Orthorhombic Sr4BiSb from first principles

Sr4BiSb was built from Ba4BiSb (I4mm; itself made from Ba2Bi by substitution) by replacing Ba by Sr, then rearranging the Sb and Bi atoms into a pattern of space group Cmmm.

The geometry is from PBEsol (GPAW, 550 eV cutoff) under symmetry constraints. Values from the machine-learned potential MACE-MPA-0 follow a separate relaxation.

Computing times, on virtual CPUs of a shared server
Method | k-points | One run
PBEsol (GPAW) | 3×4×4 | 3.4 min on 6 CPUs
revTPSS (VASP) | 3×4×4 | not given
r2SCAN0 (VASP) | 2×2×2 | not given
MACE-MPA-0 | n/a | under 1 s on 1 CPU
One run is the wall time to compute the 12-atom cell from scratch, at fixed geometry with those k-points, plus any analysis of its bands, orbitals and charges, which differs between methods.

The crystal is orthorhombic (Cmmm). Its primitive cell in POSCAR format:
Sr4BiSb
1.0
-4.9993 4.9993 0
-5.0103 -5.0103 0
2.5052 2.5052 8.8801
Sb Bi Sr
2 2 8
Direct
0 0.1341 0.2683
0 0.8659 0.7317
0.5 0.6358 0.2715
0.5 0.3642 0.7285
0.2478 0.2487 0
0.7522 0.7513 0
0.5 0.1764 0.3528
0 0.6792 0.3584
0 0.3208 0.6416
0.5 0.8236 0.6472
0.7522 0.2487 0
0.2478 0.7513 0

At 0 K, MACE-MPA-0 finds no imaginary vibration in a supercell of 48 atoms.

Property | PBEsol | MACE-MPA-0
Formation energy (eV/atom) | −0.837 | −0.796
Volume per atom (Å³) | 37.07 | 38.64
Bulk modulus (GPa) | n/a | 27

It has no band gap in PBEsol.